Relaxed structures: NbWMo14

One point defect at a time was put into NbWMo14: Mo vacancy (site 4 of 5); Mo vacancy (site 5 of 5). The perfect cell has 32 atoms. Its lattice was held, and the atoms relaxed.

NbWMo14 (P4/mmm), relaxed in r2SCAN:
{"group": "P4/mmm", "cell": {"a": 6.318, "c": 6.318}, "sites": [["Mo", "1b", 0, 0, 0.5], ["Mo", "1d", 0.5, 0.5, 0.5], ["Mo", "2e", 0, 0.5, 0.5], ["Mo", "2f", 0, 0.5, 0], ["Mo", "8r", 0.251, 0.251, 0.2514], ["Nb", "1a", 0, 0, 0], ["W", "1c", 0.5, 0.5, 0]]}

NbWMo14 (P4/mmm), relaxed in PBEsol:
{"group": "P4/mmm", "cell": {"a": 6.275, "c": 6.276}, "sites": [["Mo", "1b", 0, 0, 0.5], ["Mo", "1d", 0.5, 0.5, 0.5], ["Mo", "2e", 0, 0.5, 0.5], ["Mo", "2f", 0, 0.5, 0], ["Mo", "8r", 0.2508, 0.2508, 0.2513], ["Nb", "1a", 0, 0, 0], ["W", "1c", 0.5, 0.5, 0]]}

A neutral Mo vacancy (site 4 of 5) in NbWMo14 (P4/mmm), 32-atom cell, relaxed in r2SCAN:
{"group": "Fmmm", "cell": {"a": 12.637, "b": 12.637, "c": 12.637}, "sites": [["Mo", "4b", 0, 0, 0.5], ["Mo", "8c", 0, 0.25, 0.25], ["Mo", "8d", 0.25, 0, 0.25], ["Mo", "8e", 0.25, 0.25, 0], ["Mo", "8f", 0.25, 0.25, 0.25], ["Mo", "8i", 0, 0, 0.2475], ["Mo", "32p", 0.1235, 0.1256, 0.1257], ["Mo", "32p", 0.1245, 0.125, 0.3748], ["Nb", "8g", 0.247, 0, 0], ["W", "8h", 0, 0.2478, 0]]}

A neutral Mo vacancy (site 4 of 5) in NbWMo14 (P4/mmm), 32-atom cell, relaxed in PBEsol:
{"group": "Fmmm", "cell": {"a": 12.551, "b": 12.551, "c": 12.551}, "sites": [["Mo", "4b", 0, 0, 0.5], ["Mo", "8c", 0, 0.25, 0.25], ["Mo", "8d", 0.25, 0, 0.25], ["Mo", "8e", 0.25, 0.25, 0], ["Mo", "8f", 0.25, 0.25, 0.25], ["Mo", "8i", 0, 0, 0.2477], ["Mo", "32p", 0.1235, 0.1253, 0.1255], ["Mo", "32p", 0.1245, 0.1249, 0.3749], ["Nb", "8g", 0.247, 0, 0], ["W", "8h", 0, 0.2479, 0]]}

A neutral Mo vacancy (site 5 of 5) in NbWMo14 (P4/mmm), 32-atom cell, relaxed in r2SCAN:
31
Lattice="-6.3184 6.3184 0 -6.3184 -6.3184 0 6.3184 0 6.3185" pbc="T T T"
Nb -6.281 -6.281 0.039
Mo -6.309 -3.162 0.008
W -3.17 -3.17 0.008
Mo -9.48 0.009 0.008
Nb -6.319 0 0.001
Mo -3.154 0.001 0.001
Mo -6.318 3.164 0.001
W -3.162 3.156 0.002
Mo -7.906 -1.587 1.587
Mo -4.735 -1.624 1.587
Mo -1.584 -1.584 1.58
Mo -7.943 1.583 1.587
Mo -4.736 1.582 1.582
Mo -1.572 1.593 1.594
Mo -4.725 4.746 1.594
Mo -3.171 -6.31 3.149
Mo -6.31 -3.171 3.149
Mo -3.163 -3.163 3.154
Mo -6.32 -0.002 3.167
Mo -3.164 0.004 3.156
Mo 0.006 0.006 3.158
Mo -6.315 3.155 3.156
Mo -3.158 3.16 3.16
Mo -1.583 -4.739 4.732
Mo -4.739 -1.583 4.732
Mo -1.592 -1.592 4.722
Mo 1.586 -1.588 4.729
Mo -4.726 1.592 4.743
Mo -1.588 1.586 4.729
Mo 1.585 1.585 4.692
Mo -1.588 4.73 4.726

A neutral Mo vacancy (site 5 of 5) in NbWMo14 (P4/mmm), 32-atom cell, relaxed in PBEsol:
31
Lattice="-6.2753 6.2753 0 -6.2753 -6.2753 0 6.2753 0 6.2757" pbc="T T T"
Nb -6.239 -6.239 0.038
W -3.15 -3.15 0.01
Mo -6.265 -3.142 0.01
Mo -9.417 0.01 0.01
Nb -6.275 0 0.001
Mo -3.134 0.001 0.002
Mo -6.274 3.141 0.002
W -3.141 3.134 0.002
Mo -7.85 -1.575 1.578
Mo -4.704 -1.609 1.575
Mo -1.573 -1.573 1.57
Mo -7.885 1.571 1.575
Mo -4.705 1.57 1.571
Mo -1.56 1.581 1.582
Mo -4.694 4.715 1.582
Mo -3.151 -6.266 3.127
Mo -6.266 -3.151 3.127
Mo -3.143 -3.143 3.131
Mo -6.276 -0.001 3.144
Mo -3.142 0.004 3.134
Mo 0.007 0.007 3.135
Mo -6.271 3.133 3.134
Mo -3.138 3.137 3.137
Mo -1.572 -4.707 4.7
Mo -4.707 -1.572 4.7
Mo -1.58 -1.58 4.691
Mo 1.575 -1.576 4.698
Mo -4.696 1.579 4.711
Mo -1.576 1.575 4.698
Mo 1.573 1.573 4.662
Mo -1.576 4.699 4.696
